Relaxed structures: NbTiS4

Shear strain was applied to NbTiS4 between [11-20] and [1-100]. The strain is the decrease of the right angle between them, in hundredths of a radian. Only the atoms relaxed in the strained cells.

NbTiS4 (P-6m2), relaxed in LDA (SIESTA):
{"group": "P-6m2", "cell": {"a": 3.276, "c": 11.539}, "sites": [["Nb", "1e", "2/3", "1/3", 0], ["S", "2h", "1/3", "2/3", 0.1351], ["S", "2i", "2/3", "1/3", 0.3705], ["Ti", "1d", "1/3", "2/3", 0.5]]}

NbTiS4 (P-6m2), +1.12% shear strain between [11-20] and [1-100], relaxed in r2SCAN+D3(BJ) (our DFT code):
{"group": "Pm", "cell": {"a": 3.316, "b": 12.088, "c": 3.332, "beta": 119.52}, "sites": [["Nb", "1a", 0.6669, 0, 0.3341], ["S", "2c", 0.3335, 0.1285, 0.669], ["S", "2c", 0.6665, 0.3766, 0.3311], ["Ti", "1b", 0.3332, 0.5, 0.6657]]}

NbTiS4 (P-6m2), +1.12% shear strain between [11-20] and [1-100], relaxed in PBE+D3(BJ) (our DFT code):
{"group": "Pm", "cell": {"a": 3.291, "b": 11.741, "c": 3.307, "beta": 119.52}, "sites": [["Nb", "1a", 0.6667, 0, 0.3335], ["S", "2c", 0.3333, 0.1332, 0.6683], ["S", "2c", 0.6667, 0.3724, 0.3317], ["Ti", "1b", 0.3333, 0.5, 0.6665]]}

NbTiS4 (P-6m2), +1.12% shear strain between [11-20] and [1-100], relaxed in LDA (SIESTA):
{"group": "Pm", "cell": {"a": 3.26, "b": 11.544, "c": 3.276, "beta": 119.52}, "sites": [["Nb", "1a", 0.6665, 0, 0.3325], ["S", "2c", 0.3332, 0.135, 0.6675], ["S", "2c", 0.6669, 0.3705, 0.3325], ["Ti", "1b", 0.3335, 0.5, 0.6675]]}

NbTiS4 (P-6m2), +2.25% shear strain between [11-20] and [1-100], relaxed in r2SCAN+D3(BJ) (our DFT code):
{"group": "Pm", "cell": {"a": 3.299, "b": 12.088, "c": 3.332, "beta": 119.03}, "sites": [["Nb", "1a", 0.6669, 0, 0.3342], ["S", "2c", 0.3333, 0.1285, 0.6708], ["S", "2c", 0.6666, 0.3766, 0.3294], ["Ti", "1b", 0.3331, 0.5, 0.6653]]}

NbTiS4 (P-6m2), +2.25% shear strain between [11-20] and [1-100], relaxed in PBE+D3(BJ) (our DFT code):
{"group": "Pm", "cell": {"a": 3.274, "b": 11.741, "c": 3.307, "beta": 119.03}, "sites": [["Nb", "1a", 0.6667, 0, 0.3336], ["S", "2c", 0.3333, 0.1332, 0.67], ["S", "2c", 0.6668, 0.3724, 0.3301], ["Ti", "1b", 0.3332, 0.5, 0.6663]]}

NbTiS4 (P-6m2), +2.25% shear strain between [11-20] and [1-100], relaxed in LDA (SIESTA):
{"group": "Pm", "cell": {"a": 3.244, "b": 11.544, "c": 3.276, "beta": 119.03}, "sites": [["Nb", "1a", 0.6672, 0, 0.3318], ["S", "2c", 0.3338, 0.135, 0.6684], ["S", "2c", 0.6663, 0.3705, 0.3316], ["Ti", "1b", 0.3327, 0.5, 0.6682]]}

NbTiS4 (P-6m2), +3.38% shear strain between [11-20] and [1-100], relaxed in r2SCAN+D3(BJ) (our DFT code):
{"group": "Pm", "cell": {"a": 3.283, "b": 12.088, "c": 3.332, "beta": 118.54}, "sites": [["Nb", "1a", 0.6671, 0, 0.3345], ["S", "2c", 0.3333, 0.1285, 0.6726], ["S", "2c", 0.6667, 0.3766, 0.3277], ["Ti", "1b", 0.3329, 0.5, 0.6648]]}

NbTiS4 (P-6m2), +3.38% shear strain between [11-20] and [1-100], relaxed in PBE+D3(BJ) (our DFT code):
{"group": "Pm", "cell": {"a": 3.258, "b": 11.741, "c": 3.307, "beta": 118.54}, "sites": [["Nb", "1a", 0.6667, 0, 0.3337], ["S", "2c", 0.3331, 0.1332, 0.6716], ["S", "2c", 0.6669, 0.3724, 0.3285], ["Ti", "1b", 0.3331, 0.5, 0.6661]]}

NbTiS4 (P-6m2), +3.38% shear strain between [11-20] and [1-100], relaxed in LDA (SIESTA):
{"group": "Pm", "cell": {"a": 3.228, "b": 11.544, "c": 3.277, "beta": 118.54}, "sites": [["Nb", "1a", 0.668, 0, 0.3317], ["S", "2c", 0.3344, 0.135, 0.6699], ["S", "2c", 0.6657, 0.3705, 0.3302], ["Ti", "1b", 0.3318, 0.5, 0.6682]]}
